Relaxed structures: YB2

In YB2, one B atom in 36 was replaced by F or Se. All runs used one cell of 54 atoms, in which the atoms and the lattice relaxed.

YB2 (P6/mmm), relaxed in r2SCAN+SOC:
{"group": "P6/mmm", "cell": {"a": 3.3, "c": 3.865}, "sites": [["B", "2d", "1/3", "2/3", 0.5], ["Y", "1a", 0, 0, 0]]}

F substituting for B in YB2 (P6/mmm), 1 in 36, relaxed in r2SCAN:
{"group": "R3m", "cell": {"a": 9.932, "c": 23.304}, "sites": [["B", "3a", 0, 0, 0.0286], ["B", "3a", 0, 0, 0.3601], ["B", "3a", 0, 0, 0.527], ["B", "3a", 0, 0, 0.6954], ["B", "3a", 0, 0, 0.8607], ["B", "9b", 0.0556, 0.5278, 0.8591], ["B", "9b", 0.1084, 0.5542, 0.362], ["B", "9b", 0.1084, 0.2169, 0.5274], ["B", "9b", 0.1107, 0.5553, 0.5272], ["B", "9b", 0.1107, 0.2215, 0.0272], ["B", "9b", 0.1108, 0.5554, 0.0262], ["B", "18c", 0.0018, 0.3348, 0.6937], ["B", "18c", 0.0037, 0.3368, 0.1944], ["F", "3a", 0, 0, 0.2223], ["Y", "9b", 0.2175, 0.1087, 0.4404], ["Y", "9b", 0.2176, 0.1088, 0.6134], ["Y", "9b", 0.2216, 0.1108, 0.9446], ["Y", "9b", 0.2217, 0.4434, 0.7775], ["Y", "9b", 0.2222, 0.4444, 0.9439], ["Y", "9b", 0.2222, 0.1111, 0.777]]}

F substituting for B in YB2 (P6/mmm), 1 in 36, relaxed in PBEsol:
{"group": "R3m", "cell": {"a": 9.842, "c": 22.994}, "sites": [["B", "3a", 0, 0, 0.0283], ["B", "3a", 0, 0, 0.3593], ["B", "3a", 0, 0, 0.5274], ["B", "3a", 0, 0, 0.696], ["B", "3a", 0, 0, 0.8609], ["B", "9b", 0.0555, 0.5277, 0.8604], ["B", "9b", 0.1081, 0.554, 0.3623], ["B", "9b", 0.1088, 0.2176, 0.5276], ["B", "9b", 0.1109, 0.5555, 0.0264], ["B", "9b", 0.1109, 0.5555, 0.5275], ["B", "9b", 0.1111, 0.5556, 0.6939], ["B", "18c", 0.0003, 0.3319, 0.0274], ["B", "18c", 0.0014, 0.3312, 0.5278], ["F", "3a", 0, 0, 0.2084], ["Y", "9b", 0.2175, 0.1087, 0.614], ["Y", "9b", 0.2176, 0.1088, 0.4409], ["Y", "9b", 0.2205, 0.1102, 0.2764], ["Y", "9b", 0.2213, 0.1107, 0.9449], ["Y", "9b", 0.2215, 0.1108, 0.1116], ["Y", "9b", 0.2222, 0.4444, 0.4437]]}

F substituting for B in YB2 (P6/mmm), 1 in 36, relaxed in r2SCAN+SOC:
{"group": "R3m", "cell": {"a": 9.931, "c": 23.303}, "sites": [["B", "3a", 0, 0, 0.0286], ["B", "3a", 0, 0, 0.3601], ["B", "3a", 0, 0, 0.527], ["B", "3a", 0, 0, 0.6954], ["B", "3a", 0, 0, 0.8606], ["B", "9b", 0.0556, 0.5278, 0.8591], ["B", "9b", 0.1083, 0.5542, 0.3619], ["B", "9b", 0.1084, 0.2169, 0.5274], ["B", "9b", 0.1106, 0.5553, 0.5272], ["B", "9b", 0.1108, 0.2215, 0.0272], ["B", "9b", 0.1108, 0.5554, 0.0262], ["B", "18c", 0.0018, 0.3349, 0.6937], ["B", "18c", 0.0037, 0.3368, 0.1944], ["F", "3a", 0, 0, 0.2223], ["Y", "9b", 0.2174, 0.1087, 0.4404], ["Y", "9b", 0.2176, 0.1088, 0.6134], ["Y", "9b", 0.2215, 0.1108, 0.9446], ["Y", "9b", 0.2218, 0.4435, 0.7775], ["Y", "9b", 0.2222, 0.1111, 0.777], ["Y", "9b", 0.2222, 0.1111, 0.2772]]}

F substituting for B in YB2 (P6/mmm), 1 in 36, relaxed in HSE06:
{"group": "R3m", "cell": {"a": 9.899, "c": 23.193}, "sites": [["B", "3a", 0, 0, 0.0287], ["B", "3a", 0, 0, 0.3601], ["B", "3a", 0, 0, 0.527], ["B", "3a", 0, 0, 0.6954], ["B", "3a", 0, 0, 0.8607], ["B", "9b", 0.055, 0.5275, 0.8592], ["B", "9b", 0.1084, 0.2169, 0.5275], ["B", "9b", 0.1087, 0.5544, 0.3619], ["B", "9b", 0.1106, 0.5553, 0.5272], ["B", "9b", 0.1108, 0.2216, 0.0272], ["B", "9b", 0.1108, 0.5554, 0.0263], ["B", "18c", 0.0002, 0.3303, 0.5278], ["B", "18c", 0.0016, 0.3346, 0.6937], ["F", "3a", 0, 0, 0.221], ["Y", "9b", 0.2176, 0.1088, 0.4405], ["Y", "9b", 0.2177, 0.1088, 0.6134], ["Y", "9b", 0.2214, 0.1107, 0.9446], ["Y", "9b", 0.2215, 0.443, 0.7773], ["Y", "9b", 0.222, 0.111, 0.2773], ["Y", "9b", 0.2221, 0.111, 0.777]]}

Se substituting for B in YB2 (P6/mmm), 1 in 36, relaxed in r2SCAN:
{"group": "R3m", "cell": {"a": 9.927, "c": 23.397}, "sites": [["B", "3a", 0, 0, 0.0277], ["B", "3a", 0, 0, 0.3604], ["B", "3a", 0, 0, 0.5276], ["B", "3a", 0, 0, 0.6952], ["B", "3a", 0, 0, 0.8612], ["B", "9b", 0.0776, 0.5388, 0.8611], ["B", "9b", 0.1099, 0.555, 0.5278], ["B", "9b", 0.1102, 0.5551, 0.0273], ["B", "9b", 0.1103, 0.2206, 0.5278], ["B", "9b", 0.1107, 0.2213, 0.028], ["B", "9b", 0.111, 0.222, 0.6947], ["B", "18c", 0.0001, 0.3327, 0.6944], ["B", "18c", 0.0015, 0.3316, 0.5278], ["Se", "3a", 0, 0, 0.1944], ["Y", "9b", 0.2195, 0.1097, 0.6127], ["Y", "9b", 0.2199, 0.4398, 0.947], ["Y", "9b", 0.2199, 0.1099, 0.4427], ["Y", "9b", 0.22, 0.4399, 0.7752], ["Y", "9b", 0.2218, 0.1109, 0.7778], ["Y", "9b", 0.222, 0.111, 0.9446]]}

Se substituting for B in YB2 (P6/mmm), 1 in 36, relaxed in PBEsol:
{"group": "R3m", "cell": {"a": 9.846, "c": 23.136}, "sites": [["B", "3a", 0, 0, 0.0278], ["B", "3a", 0, 0, 0.3604], ["B", "3a", 0, 0, 0.5276], ["B", "3a", 0, 0, 0.6951], ["B", "3a", 0, 0, 0.8612], ["B", "9b", 0.0795, 0.5397, 0.8611], ["B", "9b", 0.1103, 0.5551, 0.0273], ["B", "9b", 0.1104, 0.2208, 0.5277], ["B", "9b", 0.1104, 0.5552, 0.5278], ["B", "9b", 0.1107, 0.2214, 0.0279], ["B", "9b", 0.1109, 0.2219, 0.6947], ["B", "18c", 0.0001, 0.3328, 0.6944], ["B", "18c", 0.0009, 0.3362, 0.1944], ["Se", "3a", 0, 0, 0.1945], ["Y", "9b", 0.2197, 0.1099, 0.6125], ["Y", "9b", 0.2199, 0.4398, 0.9469], ["Y", "9b", 0.22, 0.44, 0.7754], ["Y", "9b", 0.2201, 0.1101, 0.4428], ["Y", "9b", 0.2219, 0.111, 0.7778], ["Y", "9b", 0.2221, 0.1111, 0.9446]]}

Se substituting for B in YB2 (P6/mmm), 1 in 36, relaxed in r2SCAN+SOC:
{"group": "R3m", "cell": {"a": 9.925, "c": 23.402}, "sites": [["B", "3a", 0, 0, 0.0277], ["B", "3a", 0, 0, 0.3604], ["B", "3a", 0, 0, 0.5276], ["B", "3a", 0, 0, 0.6952], ["B", "3a", 0, 0, 0.8612], ["B", "9b", 0.0777, 0.5388, 0.8611], ["B", "9b", 0.1098, 0.5549, 0.5278], ["B", "9b", 0.1101, 0.5551, 0.0273], ["B", "9b", 0.1103, 0.2206, 0.5277], ["B", "9b", 0.1107, 0.2213, 0.028], ["B", "9b", 0.111, 0.222, 0.6947], ["B", "18c", 0.0002, 0.3327, 0.6944], ["B", "18c", 0.0016, 0.3317, 0.5278], ["Se", "3a", 0, 0, 0.1944], ["Y", "9b", 0.2195, 0.1098, 0.6127], ["Y", "9b", 0.2199, 0.11, 0.4427], ["Y", "9b", 0.2199, 0.4399, 0.9471], ["Y", "9b", 0.22, 0.44, 0.7752], ["Y", "9b", 0.2217, 0.1109, 0.7778], ["Y", "9b", 0.222, 0.111, 0.9446]]}

Se substituting for B in YB2 (P6/mmm), 1 in 36, relaxed in HSE06:
{"group": "R3m", "cell": {"a": 9.894, "c": 23.272}, "sites": [["B", "3a", 0, 0, 0.0278], ["B", "3a", 0, 0, 0.3605], ["B", "3a", 0, 0, 0.5276], ["B", "3a", 0, 0, 0.6951], ["B", "3a", 0, 0, 0.8613], ["B", "9b", 0.0792, 0.5396, 0.8611], ["B", "9b", 0.1098, 0.5549, 0.5279], ["B", "9b", 0.1103, 0.5551, 0.0273], ["B", "9b", 0.1104, 0.2208, 0.5277], ["B", "9b", 0.1107, 0.2215, 0.0281], ["B", "9b", 0.111, 0.222, 0.6946], ["B", "18c", 0.0001, 0.3328, 0.6944], ["B", "18c", 0.0011, 0.3361, 0.1944], ["Se", "3a", 0, 0, 0.1944], ["Y", "9b", 0.2198, 0.1099, 0.6126], ["Y", "9b", 0.22, 0.44, 0.947], ["Y", "9b", 0.2201, 0.4401, 0.7752], ["Y", "9b", 0.2202, 0.1101, 0.4427], ["Y", "9b", 0.2217, 0.1109, 0.7778], ["Y", "9b", 0.2219, 0.111, 0.9446]]}
